Relaxed structures: SiO2

In SiO2, one Si atom in 16 (site 3 of 4) was replaced by B or Al. All runs used one cell of 48 atoms, in which the atoms and the lattice relaxed.

B substituting for Si (site 3 of 4) in SiO2 (P1), 1 in 16, spin-polarized, relaxed in PBE:
48
Lattice="-6.4568 7.0021 0.046 6.4218 3.4785 -5.99 -6.6916 -3.5297 -5.9444" pbc="T T T"
O -3.895 5.43 -10.372
Si -7.535 6.428 -10.337
O -0.798 3.406 -10.06
O -5.657 3.407 -10.039
O -1.584 0.851 -9.79
Si -5.097 4.838 -9.453
O -6.324 5.905 -9.385
Si -6.238 2.206 -9.065
Si -1.287 2.236 -9.024
O 1.955 2.77 -8.435
O -7.583 2.736 -8.325
O -2.603 2.716 -8.233
O -9.461 4.612 -7.963
O -5.106 1.939 -7.9
O -4.52 4.537 -7.944
O 0.302 4.454 -7.896
O -0.116 2.043 -7.845
O -1.96 9.142 -7.699
Si -8.896 3.14 -7.467
Si -3.987 3.055 -7.468
B 0.848 3.142 -7.504
O 1.207 3.092 -6.129
O -3.675 3.067 -5.891
O -8.545 3.195 -5.883
O -0.267 10.17 -5.896
Si 0.678 2.981 -4.611
O -0.584 1.933 -4.512
O -2.093 8.922 -4.456
Si -9.07 3 -4.352
Si -4.203 2.978 -4.362
O -5.412 1.894 -4.326
O -3.907 6.938 -4.058
O -2.422 0.012 -3.975
O 0.163 4.414 -3.999
O -4.756 4.416 -3.866
O -9.601 4.423 -3.757
O 1.909 2.479 -3.643
Si -1.754 1.45 -3.494
Si -3.341 8.398 -3.547
Si -6.64 1.335 -3.426
O -7.847 2.443 -3.422
O -2.951 2.55 -3.415
Si -2.993 -1.186 -2.989
Si -4.478 5.776 -3.04
O -5.878 6.241 -2.385
O -1.141 1.188 -1.99
O -3.375 5.564 -1.844
Si -0.667 -0.311 -1.509

Al substituting for Si (site 3 of 4) in SiO2 (P1), 1 in 16, spin-polarized, relaxed in PBE:
48
Lattice="-6.5343 6.9836 0.0259 6.477 3.4659 -6.1106 -6.8225 -3.5491 -6.1631" pbc="T T T"
O -4.032 5.364 -10.709
Si -7.76 6.405 -10.696
O -5.788 3.355 -10.293
O -0.834 3.398 -10.263
O -1.677 0.879 -10.147
Si -5.251 4.822 -9.779
O -6.483 5.887 -9.817
Si -6.367 2.203 -9.259
Si -1.411 2.217 -9.278
O 2.148 2.678 -8.729
O -7.721 2.763 -8.58
O -2.758 2.725 -8.527
O -4.667 4.575 -8.253
O -9.646 4.53 -8.159
O 0.244 4.692 -8.199
O -0.34 1.945 -8.057
O -5.243 1.988 -8.077
Si -9.062 3.052 -7.729
Si -4.115 3.116 -7.71
Al 0.901 3.158 -7.61
O -8.71 3.028 -6.152
O -3.807 3.172 -6.124
O -0.505 10.075 -6.095
O 1.315 3.143 -5.951
O -5.537 1.93 -4.563
Si -9.244 2.922 -4.625
Si -4.282 2.975 -4.575
O -0.543 1.924 -4.518
Si 0.719 2.973 -4.477
O -2.204 8.939 -4.443
O -2.335 -0.071 -4.224
O -9.722 4.384 -4.101
O -3.969 6.939 -4.078
O -4.785 4.396 -3.96
O 0.145 4.379 -3.874
O -8.017 2.439 -3.677
O -3.025 2.437 -3.686
Si -6.761 1.401 -3.619
Si -1.788 1.374 -3.642
O 1.896 2.456 -3.456
Si -3.412 8.381 -3.505
Si -2.919 -1.27 -3.25
Si -4.513 5.735 -3.092
O -5.872 6.22 -2.356
O -1.274 1.073 -2.102
O -8.369 5.466 -2.011
O -3.37 5.474 -1.943
Si -7.245 6.585 -1.582
